Tetragonal YScGa2O4Se2 from first principles

This crystal was derived from YAlO2S (P4mm) by replacing Al by Ga, then replacing S by Se, then replacing 50% of the Y by Sc in an ordered pattern.

We optimised the atoms and lattice with plane-wave r2SCAN in our DFT code, keeping the symmetry. We then ran G0W0@HSE06 (VASP) on the result. For comparison we relaxed it with PBEsol (our DFT code).

Computing times, on virtual CPUs of a shared AMD EPYC server
Method | k-points | One run
r2SCAN (our DFT code) | 5×5×5 | 47 s on 1 CPU
PBEsol (our DFT code) | 5×5×5 | 28 s on 1 CPU
r2SCAN (our DFT code, second run) | 5×5×5 | 66 s on 2 CPUs
TASK (VASP) | 5×5×5 | not given
HSE06 (our DFT code) | 3×3×3 | 50 s on 1 CPU
HISS (our DFT code) | 3×3×3 | 60 s on 1 CPU
G0W0@HSE06 (VASP) | 3×3×3 | not given
evGW@r2SCAN (VASP) | 3×3×3 | not given
RPA@r2SCAN (VASP) | n/a | not given
One run is the wall time to compute the 10-atom cell from scratch, at fixed geometry with those k-points, plus any analysis of its bands, orbitals and charges, which differs between methods. The RPA's time for a cell covers about twenty starts of its program, on the primitive cell and several k-meshes, which count as one run.

The G0W0@HSE06 k-mesh misses a band edge, which was reached by a step of 0.16 eV along the r2SCAN bands.

The crystal is tetragonal (I4mm). Its primitive cell in extended XYZ format, in Å:
10
Lattice="-3.7087 -3.7087 0 3.7087 -3.7087 0 0 3.7087 5.7311" pbc="T T T"
O -1.885 -3.709 1.345
O 1.885 -3.709 1.345
O 0 -5.594 1.345
O 0 -1.824 1.345
Ga -1.854 -1.854 2.05
Ga 1.854 -1.854 2.05
Se -1.854 -1.854 4.401
Se 1.854 -1.854 4.401
Sc 0 0 0.29
Y 0 -3.709 0.049

Y has 4 O at 2.29 Å; Sc has 4 O at 2.11 Å; Ga has 4 O at 1.98 and 1 Se at 2.35 Å.

Band gap (eV): r2SCAN gives 1.37, G0W0@HSE06 gives 3.01, PBEsol gives 0.86
Formation energy (eV/atom): r2SCAN gives −2.438, PBEsol gives −2.249
Volume per atom (Å³): r2SCAN gives 15.77, PBEsol gives 15.59
Mean static permittivity: r2SCAN gives 13.4
Bulk modulus (GPa): PBEsol gives 110
Harmonic-mean electron mass (m_e): r2SCAN gives 0.259, PBEsol gives 0.226

In r2SCAN the gap is indirect; the valence edge is mainly Se p. evGW@r2SCAN tends to overestimate gaps. The self-consistent evGW@r2SCAN in the program VASP gives a band gap of 3.15 eV.

At 0 K, r2SCAN finds no imaginary vibration at the zone centre. The RPA's numerical error is about 5 meV per atom in a crystal with a clear gap and 15 in one without, or at times three times that, so it doesn't resolve smaller differences. In RPA@r2SCAN (VASP), at the r2SCAN geometry, this crystal's formation energy from the elements is −2.453 eV/atom.